Relaxed structures: Na3Ag2Cl5

In Na3Ag2Cl5, one Cl atom in 15 (site 1 of 3) was replaced by O or Br. All runs used one cell of 30 atoms, in which the atoms and the lattice relaxed.

Na3Ag2Cl5 (C2/m), relaxed in PBE (VASP):
{"group": "C2/m", "cell": {"a": 6.987, "b": 4.034, "c": 16.262, "beta": 98.24}, "sites": [["Ag", "4i", 0.1003, 0, 0.301], ["Cl", "2a", 0, 0, 0], ["Cl", "4i", 0.099, 0.5, 0.7969], ["Cl", "4i", 0.2004, 0, 0.6011], ["Na", "2d", 0, 0.5, 0.5], ["Na", "4i", 0.2007, 0.5, 0.102]]}

O substituting for Cl (site 1 of 3) in Na3Ag2Cl5 (C2/m), 1 in 15, spin-polarized, relaxed in PBE (VASP):
{"group": "C2/m", "cell": {"a": 6.949, "b": 12.043, "c": 15.989, "beta": 98.26}, "sites": [["Ag", "4i", 0.099, 0, 0.2976], ["Ag", "8j", 0.0982, 0.3333, 0.2951], ["Cl", "4g", 0, 0.3333, 0], ["Cl", "4i", 0.1023, 0.5, 0.8029], ["Cl", "4i", 0.2018, 0, 0.6031], ["Cl", "8j", 0.1013, 0.1661, 0.803], ["Cl", "8j", 0.2, 0.3326, 0.6034], ["Na", "2d", 0, 0.5, 0.5], ["Na", "4h", 0, 0.1665, 0.5], ["Na", "4i", 0.2196, 0.5, 0.0908], ["Na", "8j", 0.1851, 0.1551, 0.0908], ["O", "2a", 0, 0, 0]]}

Br substituting for Cl (site 1 of 3) in Na3Ag2Cl5 (C2/m), 1 in 15, relaxed in PBE (VASP):
{"group": "C2/m", "cell": {"a": 7.019, "b": 12.157, "c": 16.304, "beta": 98.25}, "sites": [["Ag", "4i", 0.1007, 0, 0.3024], ["Ag", "8j", 0.1009, 0.3333, 0.3026], ["Br", "2a", 0, 0, 0], ["Cl", "4g", 0, 0.3333, 0], ["Cl", "4i", 0.0988, 0.5, 0.7945], ["Cl", "4i", 0.2002, 0, 0.6005], ["Cl", "8j", 0.0979, 0.1663, 0.7945], ["Cl", "8j", 0.2002, 0.3333, 0.6005], ["Na", "2d", 0, 0.5, 0.5], ["Na", "4h", 0, 0.1666, 0.5], ["Na", "4i", 0.1925, 0.5, 0.1049], ["Na", "8j", 0.2062, 0.1711, 0.1049]]}
